Relaxed structures: FePtPdNi

A uniaxial stress strained FePtPdNi along [100]. Positive strain is tensile. Indices refer to the conventional cell of the ordered crystal (P2/m). The atoms and the rest of the lattice relaxed, so that the only stress is the imposed one.

FePtPdNi (P2/m), +1.5% uniaxial strain along [100], spin-polarized, relaxed in PBEsol (GPAW):
{"group": "P2/m", "cell": {"a": 4.529, "b": 2.672, "c": 4.577, "beta": 107.91}, "sites": [["Fe", "1g", 0.5, 0, 0.5], ["Ni", "1a", 0, 0, 0], ["Pd", "1e", 0.5, 0.5, 0], ["Pt", "1f", 0, 0.5, 0.5]]}

FePtPdNi (P2/m), +3% uniaxial strain along [100], spin-polarized, relaxed in PBEsol (GPAW):
{"group": "P2/m", "cell": {"a": 4.531, "b": 2.66, "c": 4.645, "beta": 108.61}, "sites": [["Fe", "1g", 0.5, 0, 0.5], ["Ni", "1a", 0, 0, 0], ["Pd", "1e", 0.5, 0.5, 0], ["Pt", "1f", 0, 0.5, 0.5]]}

FePtPdNi (P2/m), +4.5% uniaxial strain along [100], spin-polarized, relaxed in PBEsol (GPAW):
{"group": "P2/m", "cell": {"a": 4.531, "b": 2.65, "c": 4.713, "beta": 109.29}, "sites": [["Fe", "1g", 0.5, 0, 0.5], ["Ni", "1a", 0, 0, 0], ["Pd", "1e", 0.5, 0.5, 0], ["Pt", "1f", 0, 0.5, 0.5]]}

FePtPdNi (P2/m), +4.5% uniaxial strain along [100], other dimensions held, spin-polarized, relaxed in PBEsol (GPAW):
{"group": "P2/m", "cell": {"a": 4.542, "b": 2.687, "c": 4.713, "beta": 107.89}, "sites": [["Fe", "1g", 0.5, 0, 0.5], ["Ni", "1a", 0, 0, 0], ["Pd", "1e", 0.5, 0.5, 0], ["Pt", "1f", 0, 0.5, 0.5]]}
